Relaxed structures from a DFT study of Pd on Al's site in Al2O3 (R-3c)

They can include metastable forms and reference structures, such as a clean host or a free molecule. Learned potentials proposed many of the starting structures, and made any amorphous part.

A periodic cell (Al31O48Pd, charge -1, atomic moments summing to 1.9 μB), relaxed in r2SCAN:
80
Lattice="-4.7595 -8.2436 0 -9.5189 0 0 -4.7595 -2.7479 -8.6638" pbc="T T T"
Al -14.276 -8.245 -8.423
Al -9.516 -8.216 -8.438
Al -11.872 -4.137 -8.439
Al -7.161 -4.137 -8.438
O -13.407 -9.597 -7.579
O -8.458 -9.419 -7.646
O -11.159 -8.36 -7.581
O -15.881 -8.32 -7.579
O -13.54 -6.816 -7.579
O -8.776 -6.735 -7.59
O -10.96 -5.519 -7.59
O -6.214 -5.489 -7.58
O -13.442 -4.454 -7.645
O -8.813 -4.235 -7.589
O -11.175 -2.641 -7.581
O -6.648 -2.618 -7.646
Pd -4.756 -2.75 -6.811
Al -11.9 -6.881 -6.742
Al -7.127 -6.87 -6.742
Al -9.522 -2.741 -6.741
Al -16.66 -9.609 -6.264
Al -11.904 -9.626 -6.265
Al -14.265 -5.5 -6.264
Al -9.517 -5.497 -6.265
O -14.999 -9.728 -5.409
O -12.631 -8.129 -5.41
O -7.869 -8.123 -5.408
O -15.199 -6.879 -5.409
O -10.437 -6.863 -5.414
O -12.613 -5.614 -5.407
O -7.872 -5.611 -5.414
O -10.241 -4.017 -5.414
O -8.067 -2.758 -5.408
O -10.345 -9.66 -5.29
O -5.498 -4.134 -5.29
O -12.708 -2.7 -5.291
Al -14.276 -8.245 -4.576
Al -9.519 -8.227 -4.559
Al -11.88 -4.13 -4.558
Al -7.151 -4.135 -4.557
Al -11.901 -6.873 -4.095
Al -7.133 -6.874 -4.095
Al -9.515 -2.744 -4.095
Al -4.757 -2.749 -4.133
O -8.793 -6.974 -3.26
O -11.158 -5.383 -3.26
O -8.599 -4.133 -3.26
O -10.991 -8.218 -3.212
O -6.213 -8.247 -3.248
O -13.55 -6.982 -3.248
O -6.423 -5.413 -3.212
O -3.824 -4.115 -3.24
O -11.135 -2.859 -3.213
O -6.407 -2.874 -3.24
O -8.787 -1.26 -3.248
O -4.04 -1.256 -3.24
Al -9.517 -5.498 -2.409
Al -4.746 -5.492 -2.414
Al -7.138 -1.388 -2.415
Al -2.386 -1.368 -2.415
Al -14.276 -8.245 -1.912
Al -9.532 -8.248 -1.936
Al -11.892 -4.108 -1.936
Al -7.127 -4.135 -1.936
O -12.628 -8.36 -1.069
O -7.891 -8.355 -1.131
O -10.246 -6.756 -1.092
O -5.483 -6.762 -1.07
O -12.803 -5.476 -1.131
O -8.063 -5.5 -1.092
O -10.242 -4.239 -1.092
O -5.481 -4.234 -1.083
O -7.856 -2.662 -1.132
O -3.11 -2.634 -1.083
O -10.439 -1.372 -1.069
O -5.681 -1.381 -1.083
Al -7.167 -6.879 -0.255
Al -11.889 -6.842 -0.254
Al -9.495 -2.772 -0.254
Al -4.757 -2.749 -0.239

A periodic cell (Al31O48Pd, charge +1), relaxed in r2SCAN:
80
Lattice="-4.7595 -8.2436 0 -9.5189 0 0 -4.7595 -2.7479 -8.6638" pbc="T T T"
Al -14.274 -8.252 -8.428
Al -9.533 -8.219 -8.44
Al -7.154 -4.161 -8.44
Al -11.861 -4.129 -8.441
O -13.364 -9.627 -7.582
O -8.549 -9.54 -7.593
O -11.167 -8.373 -7.576
O -15.92 -8.349 -7.584
O -13.538 -6.776 -7.584
O -8.785 -6.758 -7.583
O -10.968 -5.507 -7.584
O -6.203 -5.498 -7.574
O -13.495 -4.319 -7.589
O -8.792 -4.242 -7.583
O -11.177 -2.636 -7.575
O -6.502 -2.647 -7.595
Al -11.882 -6.877 -6.739
Al -7.142 -6.867 -6.739
Al -9.521 -2.766 -6.739
Pd -4.756 -2.754 -6.659
Al -16.606 -9.583 -6.264
Al -11.954 -9.604 -6.265
Al -14.263 -5.566 -6.264
Al -9.515 -5.504 -6.259
O -14.991 -9.734 -5.409
O -10.3 -9.712 -5.362
O -12.633 -8.131 -5.41
O -7.864 -8.139 -5.411
O -15.199 -6.889 -5.409
O -10.436 -6.876 -5.414
O -12.622 -5.616 -5.411
O -7.866 -5.615 -5.413
O -5.476 -4.079 -5.357
O -10.244 -4.021 -5.415
O -8.059 -2.756 -5.412
O -12.768 -2.718 -5.357
Al -14.274 -8.251 -4.555
Al -9.496 -8.212 -4.551
Al -11.868 -4.167 -4.549
Al -7.18 -4.132 -4.549
Al -11.898 -6.888 -4.089
Al -7.126 -6.876 -4.088
Al -9.521 -2.749 -4.088
Al -4.754 -2.756 -3.988
O -10.969 -8.257 -3.251
O -6.404 -5.386 -3.252
O -11.171 -2.867 -3.252
O -6.212 -8.249 -3.242
O -13.544 -6.99 -3.241
O -8.779 -6.985 -3.247
O -11.166 -5.401 -3.246
O -8.601 -4.125 -3.246
O -3.828 -4.136 -3.237
O -6.414 -2.869 -3.237
O -8.789 -1.27 -3.242
O -4.022 -1.262 -3.237
Al -9.515 -5.504 -2.411
Al -4.755 -5.513 -2.404
Al -7.144 -1.377 -2.405
Al -2.367 -1.376 -2.405
Al -14.274 -8.252 -1.916
Al -9.511 -8.25 -1.916
Al -11.895 -4.133 -1.916
Al -7.137 -4.126 -1.917
O -12.624 -8.362 -1.071
O -7.864 -8.364 -1.084
O -10.237 -6.766 -1.087
O -5.485 -6.767 -1.073
O -12.817 -5.503 -1.084
O -8.061 -5.497 -1.088
O -10.246 -4.247 -1.087
O -5.486 -4.238 -1.084
O -7.864 -2.644 -1.085
O -3.107 -2.649 -1.085
O -10.437 -1.381 -1.071
O -5.674 -1.381 -1.084
Al -11.879 -6.873 -0.266
Al -7.147 -6.864 -0.267
Al -9.519 -2.771 -0.265
Al -4.755 -2.755 -0.237

A periodic cell (Al31O48Pd, charge -3), relaxed in r2SCAN:
80
Lattice="-4.7595 -8.2436 0 -9.5189 0 0 -4.7595 -2.7479 -8.6638" pbc="T T T"
Al -14.279 -8.251 -8.434
Al -9.533 -8.217 -8.415
Al -11.891 -4.111 -8.405
Al -7.145 -4.137 -8.409
Pd -4.716 -2.756 -7.69
O -13.453 -9.577 -7.586
O -8.375 -9.235 -7.581
O -15.836 -8.29 -7.583
O -11.179 -8.346 -7.582
O -13.539 -6.883 -7.583
O -8.777 -6.709 -7.588
O -10.949 -5.523 -7.586
O -6.219 -5.511 -7.58
O -13.352 -4.637 -7.578
O -8.83 -4.236 -7.586
O -11.155 -2.624 -7.581
O -6.82 -2.617 -7.592
Al -11.93 -6.875 -6.74
Al -7.121 -6.895 -6.738
Al -9.509 -2.718 -6.736
Al -9.519 -5.494 -6.27
Al -16.731 -9.661 -6.242
Al -11.822 -9.658 -6.245
Al -14.286 -5.42 -6.235
O -15.022 -9.726 -5.394
O -12.623 -8.152 -5.394
O -7.848 -8.107 -5.379
O -15.19 -6.861 -5.393
O -10.433 -6.862 -5.414
O -12.616 -5.641 -5.378
O -7.878 -5.605 -5.411
O -10.246 -4.021 -5.412
O -8.091 -2.744 -5.383
O -10.309 -9.648 -5.303
O -5.529 -4.111 -5.298
O -12.713 -2.733 -5.296
Al -9.518 -8.242 -4.567
Al -11.898 -4.126 -4.564
Al -7.143 -4.122 -4.565
Al -14.278 -8.245 -4.549
Al -4.759 -2.749 -4.312
Al -11.904 -6.881 -4.093
Al -7.129 -6.872 -4.091
Al -9.524 -2.739 -4.092
O -8.792 -6.967 -3.258
O -11.158 -5.39 -3.259
O -8.608 -4.13 -3.259
O -3.833 -4.12 -3.253
O -6.41 -2.864 -3.254
O -4.036 -1.259 -3.253
O -10.975 -8.215 -3.223
O -6.216 -8.245 -3.236
O -13.551 -6.982 -3.24
O -6.437 -5.4 -3.217
O -11.141 -2.875 -3.216
O -8.792 -1.261 -3.238
Al -9.52 -5.496 -2.409
Al -4.755 -5.482 -2.425
Al -7.128 -1.385 -2.424
Al -2.396 -1.378 -2.422
Al -9.531 -8.255 -1.947
Al -11.905 -4.106 -1.946
Al -7.125 -4.123 -1.946
Al -14.277 -8.245 -1.803
O -7.892 -8.355 -1.142
O -12.54 -8.336 -1.142
O -10.245 -6.753 -1.102
O -5.541 -6.697 -1.123
O -12.811 -5.475 -1.143
O -8.068 -5.495 -1.105
O -10.247 -4.243 -1.103
O -5.488 -4.217 -1.081
O -7.862 -2.654 -1.143
O -3.124 -2.642 -1.082
O -10.471 -1.45 -1.122
O -5.672 -1.381 -1.081
Al -7.199 -6.88 -0.221
Al -11.882 -6.812 -0.219
Al -9.483 -2.802 -0.218
Al -4.762 -2.741 -0.234

A periodic cell (Al31O48Pd, charge -2, atomic moments summing to 1 μB), relaxed in r2SCAN:
80
Lattice="-4.7595 -8.2436 0 -9.5189 0 0 -4.7595 -2.7479 -8.6638" pbc="T T T"
Al -14.273 -8.226 -8.424
Al -9.515 -8.229 -8.426
Al -11.867 -4.129 -8.431
Al -7.172 -4.144 -8.428
O -13.414 -4.489 -7.656
O -13.451 -9.562 -7.571
O -8.384 -9.34 -7.643
O -11.166 -8.363 -7.582
O -15.85 -8.297 -7.584
O -13.534 -6.814 -7.581
O -8.777 -6.731 -7.587
O -10.963 -5.528 -7.589
O -6.215 -5.492 -7.581
O -8.84 -4.248 -7.588
O -11.166 -2.641 -7.578
O -6.818 -2.632 -7.627
Pd -4.765 -2.722 -7.03
Al -11.909 -6.885 -6.74
Al -7.116 -6.885 -6.741
Al -9.516 -2.728 -6.74
Al -11.882 -9.649 -6.262
Al -9.517 -5.497 -6.264
Al -14.267 -5.448 -6.261
Al -16.702 -9.654 -6.246
O -15.004 -9.73 -5.399
O -12.628 -8.137 -5.405
O -7.86 -8.118 -5.401
O -15.191 -6.87 -5.405
O -10.436 -6.866 -5.415
O -12.61 -5.619 -5.402
O -7.87 -5.61 -5.413
O -10.238 -4.023 -5.405
O -8.08 -2.753 -5.388
O -10.328 -9.655 -5.31
O -5.5 -4.146 -5.261
O -12.656 -2.691 -5.199
Al -14.279 -8.246 -4.578
Al -9.517 -8.238 -4.565
Al -7.14 -4.131 -4.558
Al -11.876 -4.134 -4.545
Al -4.739 -2.758 -4.226
Al -11.902 -6.876 -4.097
Al -7.131 -6.874 -4.097
Al -9.516 -2.745 -4.089
O -8.796 -6.971 -3.267
O -11.152 -5.389 -3.259
O -8.595 -4.138 -3.257
O -10.996 -8.22 -3.213
O -6.212 -8.248 -3.245
O -13.55 -6.984 -3.243
O -6.426 -5.424 -3.196
O -3.818 -4.121 -3.231
O -11.108 -2.865 -3.171
O -6.4 -2.873 -3.248
O -8.787 -1.258 -3.24
O -4.051 -1.254 -3.242
Al -9.513 -5.5 -2.408
Al -4.741 -5.488 -2.413
Al -7.134 -1.396 -2.418
Al -2.396 -1.37 -2.42
Al -9.537 -8.253 -1.949
Al -14.275 -8.245 -1.895
Al -11.892 -4.103 -1.935
Al -7.121 -4.138 -1.942
O -7.902 -8.355 -1.155
O -12.617 -8.353 -1.067
O -10.244 -6.757 -1.104
O -5.489 -6.764 -1.058
O -12.798 -5.475 -1.143
O -8.062 -5.501 -1.094
O -10.237 -4.238 -1.092
O -5.481 -4.239 -1.078
O -7.854 -2.666 -1.147
O -3.116 -2.635 -1.077
O -10.445 -1.371 -1.061
O -5.683 -1.383 -1.083
Al -9.487 -2.772 -0.25
Al -7.193 -6.894 -0.24
Al -11.869 -6.821 -0.243
Al -4.764 -2.755 -0.235

A periodic cell (Al31O48Pd, atomic moments summing to 1 μB), relaxed in r2SCAN:
80
Lattice="-4.7595 -8.2436 0 -9.5189 0 0 -4.7595 -2.7479 -8.6638" pbc="T T T"
Al -14.283 -8.235 -8.428
Al -9.529 -8.223 -8.439
Al -11.862 -4.124 -8.446
Al -7.17 -4.137 -8.442
O -13.409 -9.592 -7.582
O -8.509 -9.498 -7.619
O -11.17 -8.36 -7.587
O -15.908 -8.335 -7.582
O -13.542 -6.767 -7.586
O -8.787 -6.747 -7.588
O -10.974 -5.507 -7.589
O -6.212 -5.485 -7.579
O -13.486 -4.338 -7.62
O -8.814 -4.239 -7.59
O -11.178 -2.637 -7.575
O -6.631 -2.621 -7.641
Al -11.891 -6.875 -6.745
Al -7.137 -6.867 -6.744
Pd -4.755 -2.756 -6.728
Al -9.523 -2.75 -6.741
Al -11.941 -9.618 -6.293
Al -14.266 -5.533 -6.262
Al -9.515 -5.496 -6.264
Al -16.634 -9.608 -6.249
O -14.989 -9.73 -5.408
O -10.293 -9.703 -5.387
O -12.628 -8.131 -5.417
O -7.866 -8.127 -5.415
O -15.197 -6.882 -5.413
O -10.436 -6.871 -5.422
O -12.616 -5.609 -5.414
O -7.865 -5.609 -5.419
O -10.234 -4.018 -5.411
O -8.061 -2.751 -5.411
O -5.479 -4.097 -5.335
O -12.694 -2.699 -5.263
Al -14.273 -8.248 -4.569
Al -9.503 -8.221 -4.566
Al -7.16 -4.127 -4.559
Al -11.862 -4.144 -4.546
Al -11.897 -6.877 -4.098
Al -7.13 -6.872 -4.095
Al -4.728 -2.762 -4.06
Al -9.515 -2.744 -4.09
O -10.978 -8.249 -3.257
O -6.212 -8.246 -3.251
O -8.788 -6.974 -3.261
O -11.159 -5.393 -3.253
O -8.593 -4.124 -3.251
O -6.4 -2.865 -3.25
O -13.544 -6.985 -3.249
O -6.41 -5.394 -3.239
O -3.822 -4.133 -3.229
O -11.136 -2.867 -3.208
O -8.785 -1.261 -3.246
O -4.038 -1.256 -3.246
Al -9.514 -5.498 -2.412
Al -4.751 -5.504 -2.407
Al -7.139 -1.382 -2.415
Al -2.379 -1.37 -2.414
Al -14.276 -8.245 -1.918
Al -9.526 -8.245 -1.938
Al -11.895 -4.118 -1.921
Al -7.134 -4.127 -1.929
O -12.624 -8.356 -1.077
O -7.889 -8.358 -1.127
O -10.249 -6.76 -1.098
O -5.487 -6.762 -1.076
O -12.813 -5.489 -1.102
O -8.065 -5.495 -1.092
O -10.247 -4.241 -1.084
O -5.487 -4.234 -1.085
O -7.865 -2.645 -1.103
O -3.113 -2.637 -1.083
O -10.442 -1.367 -1.072
O -5.68 -1.377 -1.092
Al -11.886 -6.856 -0.255
Al -7.167 -6.879 -0.269
Al -9.52 -2.758 -0.264
Al -4.762 -2.751 -0.242

A periodic cell (Al75O114Pd, charge -1, atomic moments summing to 1.9 μB), relaxed in r2SCAN:
190
Lattice="7.1392 9.6176 4.3319 11.8987 -1.3739 -4.3319 -4.7595 10.9915 -4.3319" pbc="T T T"
O 7.971 7.911 -7.64
O 5.246 9.75 -7.64
O 8.201 11.191 -7.64
Pd 7.139 9.617 -6.807
Al 7.146 6.87 -6.258
Al 4.757 10.985 -6.258
Al 9.514 10.997 -6.258
O 8.795 4.225 -5.407
O 6.214 5.483 -5.416
O 10.98 5.492 -5.416
O 8.802 6.749 -5.406
O 4.019 6.752 -5.406
O 11.181 8.348 -5.406
O 1.646 8.353 -5.416
O 3.824 9.612 -5.406
O 1.641 10.88 -5.407
O 11.182 10.884 -5.416
O 4.021 12.486 -5.416
O 8.792 12.492 -5.406
O 10.981 13.748 -5.407
O 6.217 13.752 -5.406
O 8.791 15.007 -5.416
O 6.397 8.237 -5.279
O 8.706 9.665 -5.279
O 6.314 10.951 -5.279
Al 7.14 4.124 -4.574
Al 11.901 4.13 -4.572
Al 0.006 8.237 -4.572
Al 2.382 12.364 -4.574
Al 11.896 12.365 -4.574
Al 9.51 16.485 -4.572
Al 4.743 8.234 -4.548
Al 9.536 8.234 -4.548
Al 7.139 12.385 -4.548
Al 11.895 1.402 -4.101
Al 4.761 5.492 -4.091
Al 9.516 5.494 -4.092
Al -2.354 9.606 -4.101
Al 2.38 9.62 -4.092
Al 7.139 9.617 -4.115
Al 11.9 9.621 -4.091
Al 4.755 13.739 -4.091
Al 9.521 13.738 -4.092
Al 11.876 17.844 -4.101
O 12.629 2.89 -3.255
O 3.108 5.385 -3.251
O 12.627 5.395 -3.252
O 0.738 6.976 -3.252
O -1.432 8.227 -3.255
O 12.82 8.243 -3.251
O 5.489 15.225 -3.251
O 8.051 16.482 -3.252
O 10.22 17.736 -3.255
O 7.998 0.042 -3.24
O 10.246 1.267 -3.245
O 7.866 2.869 -3.25
O 5.681 4.12 -3.249
O 10.439 4.125 -3.248
O 7.865 5.389 -3.247
O 5.466 6.959 -3.209
O 10.252 6.974 -3.242
O 3.293 8.244 -3.242
O 8.073 8.245 -3.221
O 0.732 9.507 -3.248
O 5.484 9.495 -3.221
O 10.278 9.498 -3.209
O -1.646 11.102 -3.245
O 3.114 11.103 -3.247
O 7.861 11.112 -3.221
O 12.629 11.104 -3.249
O 0.931 12.363 -3.25
O 5.673 12.396 -3.209
O 10.438 12.361 -3.247
O 3.106 13.629 -3.249
O 7.872 13.635 -3.242
O 12.62 13.621 -3.25
O -1.583 13.662 -3.24
O 15.003 15.149 -3.24
O 10.247 15.222 -3.248
O 12.817 16.484 -3.245
Al 9.518 2.746 -2.403
Al 14.283 2.745 -2.411
Al 4.757 2.752 -2.404
Al -2.384 6.867 -2.411
Al 2.381 6.87 -2.404
Al 7.136 6.875 -2.404
Al 11.898 6.871 -2.404
Al -0.001 10.993 -2.403
Al 4.766 10.991 -2.404
Al 9.515 10.986 -2.404
Al 14.275 10.988 -2.404
Al 2.384 15.113 -2.404
Al 7.138 15.112 -2.404
Al 11.901 15.114 -2.403
Al 9.519 19.241 -2.411
Al 4.757 0.003 -1.926
Al 2.386 4.135 -1.937
Al 7.139 4.127 -1.926
Al 11.899 4.124 -1.928
Al 0.001 8.242 -1.928
Al 4.763 8.245 -1.914
Al 9.516 8.246 -1.914
Al 14.263 8.242 -1.937
Al 2.384 12.363 -1.926
Al 7.139 12.362 -1.914
Al 11.894 12.363 -1.926
Al 16.656 12.362 -1.926
Al 0.004 16.487 -1.926
Al 4.768 16.475 -1.937
Al 9.516 16.487 -1.928
O 4.035 1.492 -1.084
O 6.221 2.75 -1.083
O 1.469 2.776 -1.126
O -0.73 4.018 -1.084
O 4.038 4.02 -1.091
O 8.788 4.016 -1.084
O 1.652 5.614 -1.086
O 6.414 5.608 -1.076
O 11.17 5.607 -1.086
O 15.923 5.602 -1.084
O 3.835 6.872 -1.076
O 8.599 6.869 -1.075
O 13.35 6.867 -1.086
O 1.65 8.132 -1.086
O 6.411 8.13 -1.068
O 11.168 8.129 -1.076
O 15.899 8.128 -1.126
O 4.029 9.728 -1.075
O 8.791 9.731 -1.068
O 13.537 9.731 -1.091
O 1.463 10.99 -1.084
O 6.215 10.991 -1.068
O 10.974 10.994 -1.076
O 15.728 10.992 -1.084
O 4.03 12.25 -1.076
O 8.79 12.256 -1.075
O 13.545 12.257 -1.083
O 1.65 13.846 -1.083
O 11.166 13.847 -1.084
O 6.414 13.852 -1.076
O 3.842 15.102 -1.091
O 8.597 15.114 -1.086
O 1.654 16.369 -1.084
O 6.416 16.372 -1.086
O 4.05 17.949 -1.126
O 6.224 19.232 -1.084
Al 2.39 1.407 -0.249
Al 4.761 5.5 -0.239
Al 9.521 5.496 -0.244
Al 2.379 9.615 -0.244
Al 7.139 9.618 -0.23
Al 11.894 9.617 -0.239
Al 16.624 9.61 -0.249
Al 4.762 13.736 -0.239
Al 9.517 13.741 -0.244
Al 2.403 17.836 -0.249
Al 4.783 2.758 0.241
Al 2.38 6.869 0.239
Al 7.143 6.869 0.245
Al 11.899 6.871 0.239
Al 4.756 10.988 0.245
Al 9.517 10.995 0.245
Al 14.258 11.007 0.241
Al 2.376 15.088 0.241
Al 7.138 15.113 0.239
O 5.501 4.243 1.081
O 3.305 5.499 1.085
O 8.064 5.488 1.078
O 5.49 6.763 1.088
O 10.255 6.755 1.073
O 3.102 8.35 1.073
O 7.865 8.356 1.09
O 12.623 8.356 1.085
O 5.684 9.619 1.09
O 10.436 9.617 1.088
O 3.1 10.881 1.078
O 7.868 10.877 1.09
O 12.612 10.886 1.081
O 5.492 12.473 1.088
O 10.253 12.483 1.078
O 3.304 13.723 1.081
O 8.06 13.747 1.073
O 5.489 14.997 1.085
Al 9.517 8.234 1.923
Al 4.752 8.251 1.923
Al 7.149 12.368 1.923
Al 7.139 9.617 2.432
O 6.212 8.239 3.259
O 8.796 9.504 3.26
O 6.409 11.109 3.259

A periodic cell (Al75O114Pd, charge +1), relaxed in r2SCAN:
190
Lattice="7.1392 9.6176 4.3319 11.8987 -1.3739 -4.3319 -4.7595 10.9915 -4.3319" pbc="T T T"
O 7.92 8.056 -7.594
O 5.396 9.723 -7.595
O 8.101 11.075 -7.594
Pd 7.139 9.617 -6.67
Al 7.151 6.808 -6.27
Al 4.7 11.013 -6.27
Al 9.567 11.033 -6.27
O 8.789 4.236 -5.416
O 6.216 5.484 -5.413
O 10.976 5.499 -5.417
O 4.029 6.758 -5.415
O 8.79 6.758 -5.413
O 6.419 8.298 -5.362
O 1.654 8.355 -5.417
O 11.171 8.354 -5.415
O 3.837 9.618 -5.413
O 8.642 9.654 -5.362
O 1.654 10.88 -5.416
O 6.356 10.902 -5.362
O 11.181 10.885 -5.413
O 4.021 12.484 -5.413
O 8.79 12.477 -5.413
O 6.217 13.741 -5.416
O 10.975 13.737 -5.416
O 8.787 14.999 -5.417
Al 7.14 4.114 -4.568
Al 11.901 4.133 -4.577
Al 0.008 8.236 -4.577
Al 2.373 12.369 -4.568
Al 11.905 12.37 -4.568
Al 9.508 16.484 -4.577
Al 4.713 8.239 -4.548
Al 9.546 8.206 -4.548
Al 7.158 12.408 -4.548
Al 11.877 1.408 -4.114
Al 4.759 5.491 -4.09
Al 9.517 5.484 -4.089
Al -2.34 9.62 -4.114
Al 2.37 9.625 -4.089
Al 11.903 9.62 -4.09
Al 4.755 13.743 -4.09
Al 9.53 13.744 -4.089
Al 11.88 17.826 -4.114
Al 7.139 9.617 -3.983
O 8.047 0 -3.254
O 7.868 2.856 -3.25
O 12.624 2.869 -3.254
O 10.441 4.118 -3.251
O 12.626 5.387 -3.251
O 0.731 6.981 -3.251
O 5.489 6.985 -3.255
O -1.448 8.242 -3.254
O 0.726 9.508 -3.251
O 10.244 9.505 -3.255
O 0.92 12.368 -3.25
O 5.685 12.363 -3.255
O -1.645 13.64 -3.254
O 12.63 13.629 -3.251
O 10.251 15.227 -3.251
O 15.015 15.213 -3.254
O 8.06 16.485 -3.251
O 10.241 17.742 -3.254
O 10.244 1.254 -3.242
O 5.683 4.122 -3.247
O 3.11 5.387 -3.249
O 7.868 5.383 -3.249
O 10.247 6.974 -3.245
O 3.296 8.249 -3.245
O 8.066 8.237 -3.234
O 12.818 8.244 -3.249
O 5.48 9.506 -3.235
O -1.657 11.111 -3.242
O 3.108 11.104 -3.249
O 7.872 11.11 -3.235
O 12.627 11.104 -3.248
O 10.442 12.366 -3.249
O 3.108 13.627 -3.248
O 7.875 13.631 -3.245
O 5.49 15.223 -3.249
O 12.83 16.488 -3.242
Al 4.759 2.751 -2.409
Al 9.516 2.753 -2.406
Al 14.274 2.762 -2.411
Al -2.365 6.866 -2.411
Al 2.378 6.869 -2.405
Al 7.136 6.859 -2.396
Al 11.9 6.868 -2.405
Al 0.005 10.991 -2.406
Al 4.751 10.999 -2.396
Al 9.53 10.994 -2.396
Al 14.276 10.99 -2.409
Al 2.382 15.112 -2.409
Al 7.14 15.116 -2.405
Al 11.895 15.109 -2.406
Al 9.509 19.225 -2.411
Al 4.764 0 -1.931
Al 2.382 4.126 -1.928
Al 7.139 4.12 -1.923
Al 11.896 4.127 -1.928
Al 0.005 8.244 -1.928
Al 4.757 8.243 -1.909
Al 9.52 8.242 -1.909
Al 14.274 8.244 -1.928
Al 2.378 12.366 -1.923
Al 7.14 12.368 -1.909
Al 11.9 12.367 -1.924
Al 16.655 12.37 -1.931
Al -0.003 16.483 -1.931
Al 4.762 16.484 -1.928
Al 9.516 16.483 -1.928
O 4.037 1.485 -1.087
O 6.217 2.749 -1.083
O 1.457 2.752 -1.09
O -0.732 4.017 -1.085
O 4.031 4.012 -1.084
O 8.791 4.01 -1.083
O 1.651 5.61 -1.086
O 6.409 5.607 -1.084
O 11.168 5.607 -1.084
O 15.925 5.602 -1.085
O 3.838 6.869 -1.083
O 8.596 6.869 -1.079
O 13.354 6.869 -1.086
O 1.652 8.134 -1.084
O 6.411 8.134 -1.081
O 11.17 8.133 -1.083
O 15.926 8.13 -1.09
O 4.03 9.73 -1.079
O 8.788 9.729 -1.081
O 13.548 9.729 -1.084
O 1.457 10.991 -1.084
O 6.218 10.99 -1.081
O 10.978 10.991 -1.084
O 15.733 10.997 -1.087
O 4.031 12.256 -1.084
O 8.791 12.254 -1.079
O 13.549 12.253 -1.083
O 1.652 13.851 -1.083
O 6.41 13.851 -1.083
O 11.169 13.852 -1.083
O 3.838 15.112 -1.084
O 8.598 15.111 -1.084
O 1.647 16.371 -1.087
O 6.412 16.374 -1.086
O 4.034 17.971 -1.09
O 6.224 19.235 -1.085
Al 2.395 1.38 -0.268
Al 16.646 9.628 -0.269
Al 2.377 17.845 -0.269
Al 4.759 5.496 -0.242
Al 9.519 5.494 -0.241
Al 2.379 9.619 -0.241
Al 7.139 9.618 -0.232
Al 11.899 9.617 -0.242
Al 4.76 13.74 -0.242
Al 9.52 13.74 -0.241
Al 4.767 2.755 0.236
Al 2.378 6.872 0.239
Al 7.139 6.869 0.245
Al 11.897 6.867 0.239
Al 4.758 10.992 0.245
Al 9.52 10.993 0.245
Al 14.268 10.995 0.236
Al 2.382 15.104 0.236
Al 7.142 15.114 0.239
O 5.49 4.235 1.083
O 3.301 5.5 1.08
O 8.061 5.495 1.084
O 5.489 6.759 1.085
O 10.249 6.757 1.08
O 3.107 8.355 1.08
O 7.867 8.354 1.088
O 12.624 8.353 1.08
O 5.681 9.619 1.088
O 10.44 9.618 1.085
O 3.108 10.88 1.084
O 7.869 10.879 1.088
O 12.625 10.881 1.083
O 5.489 12.476 1.085
O 10.248 12.477 1.084
O 3.302 13.737 1.082
O 8.062 13.741 1.08
O 5.492 15 1.08
Al 4.756 8.245 1.917
Al 9.52 8.24 1.917
Al 7.142 12.368 1.917
Al 7.139 9.618 2.41
O 6.218 8.244 3.259
O 8.789 9.507 3.259
O 6.41 11.102 3.259
